Crystal record: Mo3Pt2Cu3 (R32)

This crystal was derived from Mo3Ir2Cu3 (R32; itself made from Mo3Ir by substitution) by replacing Ir by Pt.

Structure relaxed by r2SCAN in our DFT code. Relaxed separately: the hybrid HSE06 (our DFT code) and the machine-learned potential MACE-MPA-0.

Computing times, on virtual CPUs of a shared AMD EPYC server
Method | k-points | One run
r2SCAN (our DFT code) | 8×8×8 | 81 s on 1 CPU
r2SCAN (VASP) | 8×8×8 | not given
r2SCAN-L (VASP) | 8×8×8 | not given
r2SCAN+rVV10 (our DFT code) | 8×8×8 | 69 s on 1 CPU
HSE06 (our DFT code) | 7×7×7 | 58 s on 8 CPUs
MACE-MPA-0 | n/a | under 1 s on 1 CPU
PBEsol+DMFT (w2dynamics) | 8×8×8 | not given
One run is the wall time to compute the 8-atom cell from scratch, at fixed geometry with those k-points, plus any analysis of its bands, orbitals and charges, which differs between methods. DMFT's k-points and times are for primitive cells, which can have fewer atoms, and one run covers its bands and all the iterations of its loop.

HSE06 tends to make a metal's bands too wide and its moments too large, so a GGA is often nearer to measurement. The density of states is a broadened average over interpolated bands, and can be 20% or more from the value at the Fermi level itself.

data_Mo3Pt2Cu3
_symmetry_space_group_name_H-M 'R32'
_symmetry_Int_Tables_number 155
_cell_length_a 7.318
_cell_length_b 7.318
_cell_length_c 7.482
_cell_angle_alpha 90
_cell_angle_beta 90
_cell_angle_gamma 120
loop_
_atom_site_label
_atom_site_fract_x
_atom_site_fract_y
_atom_site_fract_z
Cu1 0 0.2983 0
Mo1 0 0.689 0.5
Pt1 0 0 0.275

At 0 K, MACE-MPA-0 finds no imaginary vibration in a supercell of 64 atoms. In r2SCAN it is unstable against its elements.

Method | Formation energy (eV/atom) | Volume per atom (Å³) | Bulk modulus (GPa) | Density of states at E_F (states/eV per atom)
r2SCAN | 0.110 | 14.46 | n/a | 0.51
HSE06 | 0.165 | 14.40 | n/a | 0.36
MACE-MPA-0 | 0.082 | 14.59 | 240 | n/a

It has no band gap in r2SCAN, and the states at the Fermi level are mainly Mo d. It has none in HSE06 either. Dynamical mean-field theory (PBEsol+DMFT in w2dynamics; U = 3.2 eV and J = 0.53 eV on Mo d) describes the paramagnet at 600 K. Such results depend on U and J. The paramagnet is a Fermi liquid. It has a mass enhancement of 1.1 and no large unscreened d moment.